Relaxed structures: La4PdSn3

One point defect at a time was put into La4PdSn3: Sn vacancy (site 3 of 3); Sn-on-La antisite (next to 2 La, 2 Pd and 5 Sn). The perfect cell has 32 atoms. Its lattice was held, and the atoms relaxed.

La4PdSn3 (Pmm2), relaxed in r2SCAN:
{"group": "Pmm2", "cell": {"a": 4.57, "b": 4.602, "c": 11.762}, "sites": [["La", "1a", 0, 0, 0.47], ["La", "1b", 0, 0.5, 0.9996], ["La", "1c", 0.5, 0, 0.2136], ["La", "1d", 0.5, 0.5, 0.7066], ["Pd", "1b", 0, 0.5, 0.2674], ["Sn", "1a", 0, 0, 0.7587], ["Sn", "1c", 0.5, 0, 0.9335], ["Sn", "1d", 0.5, 0.5, 0.4225]]}

La4PdSn3 (Pmm2), relaxed in PBEsol:
{"group": "Pmm2", "cell": {"a": 4.493, "b": 4.565, "c": 11.515}, "sites": [["La", "1a", 0, 0, 0.0033], ["La", "1b", 0, 0.5, 0.4695], ["La", "1c", 0.5, 0, 0.7055], ["La", "1d", 0.5, 0.5, 0.2125], ["Pd", "1a", 0, 0, 0.2692], ["Sn", "1b", 0, 0.5, 0.7592], ["Sn", "1c", 0.5, 0, 0.4204], ["Sn", "1d", 0.5, 0.5, 0.9322]]}

A neutral Sn vacancy (site 3 of 3) in La4PdSn3 (Pmm2), 32-atom cell, relaxed in r2SCAN:
{"group": "Fmm2", "cell": {"a": 9.205, "b": 18.279, "c": 23.523}, "sites": [["La", "4a", 0, 0, 0.2683], ["La", "4a", 0, 0, 0.7653], ["La", "8b", 0.25, 0.25, 0.0228], ["La", "8c", 0, 0.1244, 0.6409], ["La", "8c", 0, 0.1254, 0.1373], ["La", "8c", 0, 0.2446, 0.269], ["La", "8d", 0.2411, 0, 0.0188], ["La", "16e", 0.244, 0.1257, 0.8765], ["Pd", "16e", 0.2451, 0.1238, 0.7432], ["Sn", "4a", 0, 0, 0.4091], ["Sn", "8b", 0.25, 0.25, 0.1649], ["Sn", "8c", 0, 0.1229, 0.4968], ["Sn", "8c", 0, 0.1269, 0.9914], ["Sn", "8c", 0, 0.2447, 0.4092], ["Sn", "8d", 0.2489, 0, 0.1618]]}

A neutral Sn vacancy (site 3 of 3) in La4PdSn3 (Pmm2), 32-atom cell, relaxed in PBEsol:
{"group": "Fmm2", "cell": {"a": 9.13, "b": 17.97, "c": 23.029}, "sites": [["La", "4a", 0, 0, 0.2683], ["La", "4a", 0, 0, 0.7669], ["La", "8b", 0.25, 0.25, 0.0234], ["La", "8c", 0, 0.1245, 0.6419], ["La", "8c", 0, 0.1254, 0.1372], ["La", "8c", 0, 0.2435, 0.2698], ["La", "8d", 0.2409, 0, 0.019], ["La", "16e", 0.2436, 0.1254, 0.8749], ["Pd", "16e", 0.2463, 0.1237, 0.7418], ["Sn", "4a", 0, 0, 0.4093], ["Sn", "8b", 0.25, 0.25, 0.1662], ["Sn", "8c", 0, 0.1226, 0.4972], ["Sn", "8c", 0, 0.1263, 0.9902], ["Sn", "8c", 0, 0.2446, 0.4103], ["Sn", "8d", 0.2495, 0, 0.1628]]}

A neutral Sn-on-La antisite (next to 2 La, 2 Pd and 5 Sn) in La4PdSn3 (Pmm2), 32-atom cell, relaxed in r2SCAN:
{"group": "Fmm2", "cell": {"a": 9.205, "b": 18.279, "c": 23.523}, "sites": [["La", "4a", 0, 0, 0.5114], ["La", "8b", 0.25, 0.25, 0.2477], ["La", "8c", 0, 0.117, 0.6436], ["La", "8c", 0, 0.118, 0.1412], ["La", "8c", 0, 0.2467, 0.5169], ["La", "8d", 0.2478, 0, 0.2522], ["La", "16e", 0.2455, 0.1237, 0.8979], ["Pd", "8b", 0.25, 0.25, 0.115], ["Pd", "8d", 0.2485, 0, 0.6169], ["Sn", "4a", 0, 0, 0.0135], ["Sn", "4a", 0, 0, 0.3715], ["Sn", "4a", 0, 0, 0.8673], ["Sn", "8c", 0, 0.1255, 0.2831], ["Sn", "8c", 0, 0.1272, 0.7828], ["Sn", "8c", 0, 0.2482, 0.3707], ["Sn", "16e", 0.2475, 0.124, 0.0402]]}

A neutral Sn-on-La antisite (next to 2 La, 2 Pd and 5 Sn) in La4PdSn3 (Pmm2), 32-atom cell, relaxed in PBEsol:
{"group": "Fmm2", "cell": {"a": 9.13, "b": 17.97, "c": 23.029}, "sites": [["La", "4a", 0, 0, 0.512], ["La", "8b", 0.25, 0.25, 0.2457], ["La", "8c", 0, 0.1171, 0.6443], ["La", "8c", 0, 0.1172, 0.1421], ["La", "8c", 0, 0.247, 0.5167], ["La", "8d", 0.2489, 0, 0.2509], ["La", "16e", 0.2459, 0.1238, 0.8983], ["Pd", "8b", 0.25, 0.25, 0.1146], ["Pd", "8d", 0.2478, 0, 0.6163], ["Sn", "4a", 0, 0, 0.0117], ["Sn", "4a", 0, 0, 0.3708], ["Sn", "4a", 0, 0, 0.8678], ["Sn", "8c", 0, 0.1256, 0.2837], ["Sn", "8c", 0, 0.1279, 0.7836], ["Sn", "8c", 0, 0.2482, 0.3705], ["Sn", "16e", 0.2477, 0.124, 0.041]]}
